Computed properties of HfAuGeSi (P4/nmm)

HfAuGeSi was modelled from HfCuGeSi (P4/nmm) by replacing Cu by Au.

Method
VASP relaxed the cell in r2SCAN, with PBE PAW potentials (Si, Ge_d, Hf_pv, Au), a 500 eV cutoff, Gaussian smearing of 0.1 eV. A copy was also relaxed with PBEsol (GPAW) and the machine-learned potential MACE-MPA-0.

Computing times, on virtual CPUs of a shared Intel Xeon server
Method | k-points | One run
r2SCAN (VASP) | 11×11×5 | not given
r2SCAN (GPAW) | 11×11×5 | 2 min on 8 CPUs
PBEsol (GPAW) | 11×11×5 | 2.8 min on 2 CPUs
r2SCAN+rVV10 (VASP) | 11×11×5 | not given
OFR2 (VASP) | 11×11×5 | not given
HSE06 (VASP) | 10×10×4 | not given
MACE-MPA-0 | n/a | under 1 s on 1 CPU
One run is the wall time to compute the 8-atom cell from scratch, at fixed geometry with those k-points, plus any analysis of its bands, orbitals and charges, which differs between methods. HSE06 (VASP) takes its exact exchange from every second k-point along each axis.

The density of states is a broadened average over interpolated bands, and can be 20% or more from the value at the Fermi level itself.

Structure
{"space_group": "P4/nmm (No. 129, origin choice 1)", "abc_angstrom": [3.864, 3.864, 9.265], "angles": [90, 90, 90], "sites": [["Si", "2c", 0, 0.5, 0.1992], ["Au", "2a", 0, 0, 0], ["Ge", "2b", 0, 0, 0.5], ["Hf", "2c", 0.5, 0, 0.2706]]}

Properties
Formation energy (eV/atom): r2SCAN gives −0.311, PBEsol gives −0.410, MACE-MPA-0 gives −0.346
Volume per atom (Å³): r2SCAN gives 17.29, PBEsol gives 17.10, MACE-MPA-0 gives 17.42
Density of states at E_F (states/eV per atom): r2SCAN gives 0.39, PBEsol gives 0.41

It has no band gap in r2SCAN. It has none in HSE06 either.

Stability
At 0 K, MACE-MPA-0 finds it unstable, with imaginary vibration at the zone centre (down to 44i cm⁻¹).